Relaxed structures: ZnTiF6

In ZnTiF6, one Zn atom in 4 was replaced by Mg, Ga or Cd. All runs used one cell of 32 atoms, in which the atoms and the lattice relaxed.

ZnTiF6 (R-3), relaxed in r2SCAN (our DFT code):
{"group": "R-3", "cell": {"a": 5.147, "c": 13.515}, "sites": [["F", "18f", 0.0135, 0.4003, 0.2467], ["Ti", "3b", 0, 0, 0.5], ["Zn", "3a", 0, 0, 0]]}

ZnTiF6 (R-3), relaxed in r2SCAN+D3(BJ)-ATM (our DFT code):
{"group": "R-3", "cell": {"a": 5.066, "c": 13.532}, "sites": [["F", "18f", 0.0134, 0.3886, 0.2467], ["Ti", "3b", 0, 0, 0.5], ["Zn", "3a", 0, 0, 0]]}

ZnTiF6 (R-3), relaxed in HSE06 (our DFT code):
{"group": "R-3", "cell": {"a": 5.44, "c": 13.481}, "sites": [["F", "18f", 0.0146, 0.5524, 0.2464], ["Ti", "3b", 0, 0, 0.5], ["Zn", "3a", 0, 0, 0]]}

ZnTiF6 (R-3), relaxed in LDA (CP2K):
{"group": "R-3", "cell": {"a": 4.894, "c": 13.431}, "sites": [["F", "18f", 0.0137, 0.6444, 0.2467], ["Ti", "3b", 0, 0, 0.5], ["Zn", "3a", 0, 0, 0]]}

Mg substituting for Zn in ZnTiF6 (R-3), 1 in 4, relaxed in r2SCAN (our DFT code) (doubtful):
{"group": "R-3", "cell": {"a": 10.337, "c": 13.471}, "sites": [["F", "18f", 0.0041, 0.303, 0.7553], ["F", "18f", 0.008, 0.8051, 0.7519], ["F", "18f", 0.0271, 0.8676, 0.4197], ["F", "18f", 0.0397, 0.1726, 0.9146], ["Mg", "3a", 0, 0, 0], ["Ti", "3b", 0, 0, 0.5], ["Ti", "9d", 0, 0.5, 0.5], ["Zn", "9e", 0, 0.5, 0]]}

Mg substituting for Zn in ZnTiF6 (R-3), 1 in 4, relaxed in PBEsol (our DFT code):
{"group": "R-3", "cell": {"a": 10.717, "c": 13.416}, "sites": [["F", "18f", 0.0025, 0.2829, 0.7569], ["F", "18f", 0.0095, 0.7866, 0.7501], ["F", "18f", 0.0441, 0.8847, 0.4196], ["F", "18f", 0.0607, 0.1726, 0.9145], ["Mg", "3a", 0, 0, 0], ["Ti", "3b", 0, 0, 0.5], ["Ti", "9d", 0, 0.5, 0.5], ["Zn", "9e", 0, 0.5, 0]]}

Mg substituting for Zn in ZnTiF6 (R-3), 1 in 4, relaxed in r2SCAN+D3(BJ)-ATM (our DFT code):
{"group": "R-3", "cell": {"a": 10.146, "c": 13.5}, "sites": [["F", "18f", 0.0045, 0.3101, 0.7549], ["F", "18f", 0.0076, 0.8119, 0.7525], ["F", "18f", 0.0207, 0.8611, 0.4197], ["F", "18f", 0.0323, 0.1726, 0.9147], ["Mg", "3a", 0, 0, 0], ["Ti", "3b", 0, 0, 0.5], ["Ti", "9d", 0, 0.5, 0.5], ["Zn", "9e", 0, 0.5, 0]]}

Mg substituting for Zn in ZnTiF6 (R-3), 1 in 4, relaxed in HSE06 (our DFT code):
{"group": "R-3", "cell": {"a": 10.888, "c": 13.434}, "sites": [["F", "18f", 0.0013, 0.2692, 0.7592], ["F", "18f", 0.0122, 0.7748, 0.7485], ["F", "18f", 0.0538, 0.8951, 0.4199], ["F", "18f", 0.0763, 0.1727, 0.9142], ["Mg", "3a", 0, 0, 0], ["Ti", "3b", 0, 0, 0.5], ["Ti", "9d", 0, 0.5, 0.5], ["Zn", "9e", 0, 0.5, 0]]}

Mg substituting for Zn in ZnTiF6 (R-3), 1 in 4, relaxed in LDA (CP2K):
{"group": "R-3", "cell": {"a": 9.791, "c": 13.421}, "sites": [["F", "18f", 0.0062, 0.3216, 0.7538], ["F", "18f", 0.007, 0.8221, 0.7532], ["F", "18f", 0.011, 0.8513, 0.4199], ["F", "18f", 0.0202, 0.1731, 0.9139], ["Mg", "3a", 0, 0, 0], ["Ti", "3b", 0, 0, 0.5], ["Ti", "9d", 0, 0.5, 0.5], ["Zn", "9e", 0, 0.5, 0]]}

Ga substituting for Zn in ZnTiF6 (R-3), 1 in 4, spin-polarized, relaxed in r2SCAN (our DFT code):
{"group": "R-3", "cell": {"a": 10.195, "c": 13.522}, "sites": [["F", "18f", 0.0039, 0.3075, 0.7549], ["F", "18f", 0.0081, 0.811, 0.7515], ["F", "18f", 0.0214, 0.8619, 0.42], ["F", "18f", 0.0299, 0.1646, 0.9189], ["Ga", "3a", 0, 0, 0], ["Ti", "3b", 0, 0, 0.5], ["Ti", "9d", 0, 0.5, 0.5], ["Zn", "9e", 0, 0.5, 0]]}

Ga substituting for Zn in ZnTiF6 (R-3), 1 in 4, spin-polarized, relaxed in PBEsol (our DFT code):
{"group": "R-3", "cell": {"a": 10.438, "c": 13.455}, "sites": [["F", "18f", 0.0047, 0.2983, 0.7544], ["F", "18f", 0.0083, 0.8013, 0.7515], ["F", "18f", 0.0315, 0.8719, 0.4199], ["F", "18f", 0.0382, 0.165, 0.9183], ["Ga", "3a", 0, 0, 0], ["Ti", "3b", 0, 0, 0.5], ["Ti", "9d", 0, 0.5, 0.5], ["Zn", "9e", 0, 0.5, 0]]}

Ga substituting for Zn in ZnTiF6 (R-3), 1 in 4, spin-polarized, relaxed in r2SCAN+D3(BJ)-ATM (our DFT code):
{"group": "R-3", "cell": {"a": 10.058, "c": 13.538}, "sites": [["F", "18f", 0.004, 0.3125, 0.7546], ["F", "18f", 0.008, 0.8158, 0.7518], ["F", "18f", 0.0166, 0.8572, 0.42], ["F", "18f", 0.0249, 0.1647, 0.9189], ["Ga", "3a", 0, 0, 0], ["Ti", "3b", 0, 0, 0.5], ["Ti", "9d", 0, 0.5, 0.5], ["Zn", "9e", 0, 0.5, 0]]}

Ga substituting for Zn in ZnTiF6 (R-3), 1 in 4, spin-polarized, relaxed in HSE06 (our DFT code):
{"group": "R-3", "cell": {"a": 10.806, "c": 13.418}, "sites": [["F", "18f", 0.0008, 0.2769, 0.7599], ["F", "18f", 0.0107, 0.7813, 0.7485], ["F", "18f", 0.0459, 0.8877, 0.4198], ["F", "18f", 0.0645, 0.1645, 0.9186], ["Ga", "3a", 0, 0, 0], ["Ti", "3b", 0, 0, 0.5], ["Ti", "9d", 0, 0.5, 0.5], ["Zn", "9e", 0, 0.5, 0]]}

Cd substituting for Zn in ZnTiF6 (R-3), 1 in 4, relaxed in r2SCAN (our DFT code) (doubtful):
{"group": "R-3", "cell": {"a": 10.34, "c": 13.74}, "sites": [["Cd", "3a", 0, 0, 0], ["F", "18f", 0.0015, 0.8027, 0.7581], ["F", "18f", 0.0182, 0.1778, 0.9049], ["F", "18f", 0.0192, 0.313, 0.7443], ["F", "18f", 0.0371, 0.8747, 0.4211], ["Ti", "3b", 0, 0, 0.5], ["Ti", "9d", 0, 0.5, 0.5], ["Zn", "9e", 0, 0.5, 0]]}

Cd substituting for Zn in ZnTiF6 (R-3), 1 in 4, relaxed in PBEsol (our DFT code):
{"group": "R-3", "cell": {"a": 10.722, "c": 13.601}, "sites": [["Cd", "3a", 0, 0, 0], ["F", "18f", 0.0025, 0.2156, 0.2374], ["F", "18f", 0.0218, 0.296, 0.7407], ["F", "18f", 0.0317, 0.1784, 0.9062], ["F", "18f", 0.0611, 0.8988, 0.4207], ["Ti", "3b", 0, 0, 0.5], ["Ti", "9d", 0, 0.5, 0.5], ["Zn", "9e", 0, 0.5, 0]]}

Cd substituting for Zn in ZnTiF6 (R-3), 1 in 4, relaxed in r2SCAN+D3(BJ)-ATM (our DFT code):
{"group": "R-3", "cell": {"a": 10.155, "c": 13.781}, "sites": [["Cd", "3a", 0, 0, 0], ["F", "18f", 0.0026, 0.8096, 0.7569], ["F", "18f", 0.0125, 0.1777, 0.9045], ["F", "18f", 0.0138, 0.3658, 0.4119], ["F", "18f", 0.0295, 0.8671, 0.4212], ["Ti", "3b", 0, 0, 0.5], ["Ti", "9d", 0, 0.5, 0.5], ["Zn", "9e", 0, 0.5, 0]]}

Cd substituting for Zn in ZnTiF6 (R-3), 1 in 4, relaxed in HSE06 (our DFT code):
{"group": "R-3", "cell": {"a": 10.887, "c": 13.605}, "sites": [["Cd", "3a", 0, 0, 0], ["F", "18f", 0.0038, 0.2252, 0.2346], ["F", "18f", 0.0239, 0.2873, 0.7394], ["F", "18f", 0.0392, 0.1792, 0.9064], ["F", "18f", 0.0747, 0.9136, 0.4209], ["Ti", "3b", 0, 0, 0.5], ["Ti", "9d", 0, 0.5, 0.5], ["Zn", "9e", 0, 0.5, 0]]}

Cd substituting for Zn in ZnTiF6 (R-3), 1 in 4, relaxed in LDA (CP2K):
{"group": "R-3", "cell": {"a": 9.815, "c": 13.673}, "sites": [["Cd", "3a", 0, 0, 0], ["F", "18f", 0.0026, 0.178, 0.9037], ["F", "18f", 0.0032, 0.819, 0.7562], ["F", "18f", 0.0042, 0.3569, 0.4119], ["F", "18f", 0.0192, 0.8567, 0.4214], ["Ti", "3b", 0, 0, 0.5], ["Ti", "9d", 0, 0.5, 0.5], ["Zn", "9e", 0, 0.5, 0]]}
